Relaxed structures: Tl2HfBr5I

In Tl2HfBr5I, every Tl atom was replaced by K, Ag, In or Cs. Each began in the structure of Tl2HfBr5I, and the atoms and the lattice relaxed within its symmetry.

Tl2HfBr5I (I4mm), unstable to distortion according to a learned potential, relaxed in rev-vdW-DF2 (VASP):
{"group": "I4mm", "cell": {"a": 7.367, "c": 11.076}, "sites": [["Br", "2a", 0, 0, 0.9462], ["Br", "8c", 0.2489, 0.2489, 0.1888], ["Hf", "2a", 0, 0, 0.1819], ["I", "2a", 0, 0, 0.4412], ["Tl", "4b", 0, 0.5, 0.4689]]}

K2HfBr5I (I4mm), unstable to distortion according to a learned potential, relaxed in rev-vdW-DF2 (VASP):
{"group": "I4mm", "cell": {"a": 7.432, "c": 11.002}, "sites": [["Br", "2a", 0, 0, 0.954], ["Br", "8c", 0.2471, 0.2471, 0.1983], ["Hf", "2a", 0, 0, 0.1915], ["I", "2a", 0, 0, 0.4523], ["K", "4b", 0, 0.5, 0.4358]]}

Ag2HfBr5I (I4mm), unstable to distortion according to a learned potential, relaxed in rev-vdW-DF2 (VASP):
{"group": "I4mm", "cell": {"a": 7.564, "c": 11.195}, "sites": [["Ag", "4b", 0, 0.5, 0.0855], ["Br", "2a", 0, 0, 0.923], ["Br", "8c", 0.2485, 0.2485, 0.1546], ["Hf", "2a", 0, 0, 0.1501], ["I", "2a", 0, 0, 0.4]]}

In2HfBr5I (I4mm), unstable to distortion according to a learned potential, relaxed in rev-vdW-DF2 (VASP):
{"group": "I4mm", "cell": {"a": 7.357, "c": 11.21}, "sites": [["Br", "2a", 0, 0, 0.9462], ["Br", "8c", 0.2496, 0.2496, 0.1839], ["Hf", "2a", 0, 0, 0.179], ["I", "2a", 0, 0, 0.4346], ["In", "4b", 0, 0.5, 0.4835]]}

Cs2HfBr5I (I4mm), relaxed in rev-vdW-DF2 (VASP) (doubtful: two programs disagree under rev-vdW-DF2):
{"group": "I4mm", "cell": {"a": 7.749, "c": 10.919}, "sites": [["Br", "2a", 0, 0, 0.9514], ["Br", "8c", 0.2386, 0.2386, 0.195], ["Cs", "4b", 0, 0.5, 0.4437], ["Hf", "2a", 0, 0, 0.1906], ["I", "2a", 0, 0, 0.4529]]}

K2HfBr5I (I4mm), held on the lattice of Tl2HfBr5I, relaxed in r2SCAN+rVV10 (VASP) (doubtful: two programs disagree under rev-vdW-DF2):
{"group": "I4mm", "cell": {"a": 7.354, "c": 11.038}, "sites": [["Br", "2a", 0, 0, 0.9558], ["Br", "8c", 0.2484, 0.2484, 0.1986], ["Hf", "2a", 0, 0, 0.1918], ["I", "2a", 0, 0, 0.4512], ["K", "4b", 0, 0.5, 0.4346]]}

K2HfBr5I (I4mm), held on the lattice of Tl2HfBr5I, relaxed in rev-vdW-DF2 (VASP) (doubtful: two programs disagree under rev-vdW-DF2):
{"group": "I4mm", "cell": {"a": 7.367, "c": 11.075}, "sites": [["Br", "2a", 0, 0, 0.9551], ["Br", "8c", 0.2489, 0.2489, 0.1983], ["Hf", "2a", 0, 0, 0.1913], ["I", "2a", 0, 0, 0.4507], ["K", "4b", 0, 0.5, 0.436]]}
